Relaxed structures: MgSiN2

A uniaxial stress strained MgSiN2 along [001]. Positive strain is tensile. Indices refer to the conventional cell of the ordered crystal (I-42d). The atoms and the rest of the lattice relaxed, so that the only stress is the imposed one.

MgSiN2 (I-42d), -1% uniaxial strain along [001], relaxed in PBEsol (ABINIT):
{"group": "I-42d", "cell": {"a": 4.626, "c": 7.911}, "sites": [["Mg", "4a", 0, 0, 0], ["N", "8d", 0.1876, 0.75, 0.625], ["Si", "4b", 0, 0, 0.5]]}

MgSiN2 (I-42d), -0.5% uniaxial strain along [001], relaxed in PBEsol (ABINIT):
{"group": "I-42d", "cell": {"a": 4.618, "c": 7.951}, "sites": [["Mg", "4a", 0, 0, 0], ["N", "8d", 0.1876, 0.75, 0.625], ["Si", "4b", 0, 0, 0.5]]}

MgSiN2 (I-42d), +0.5% uniaxial strain along [001], relaxed in PBEsol (ABINIT):
{"group": "I-42d", "cell": {"a": 4.6, "c": 8.031}, "sites": [["Mg", "4a", 0, 0, 0], ["N", "8d", 0.1876, 0.75, 0.625], ["Si", "4b", 0, 0, 0.5]]}

MgSiN2 (I-42d), +1% uniaxial strain along [001], relaxed in PBEsol (ABINIT):
{"group": "I-42d", "cell": {"a": 4.591, "c": 8.071}, "sites": [["Mg", "4a", 0, 0, 0], ["N", "8d", 0.1876, 0.75, 0.625], ["Si", "4b", 0, 0, 0.5]]}

MgSiN2 (I-42d), +1% uniaxial strain along [001], other dimensions held, relaxed in PBEsol (ABINIT):
{"group": "I-42d", "cell": {"a": 4.609, "c": 8.071}, "sites": [["Mg", "4a", 0, 0, 0], ["N", "8d", 0.187, 0.75, 0.625], ["Si", "4b", 0, 0, 0.5]]}
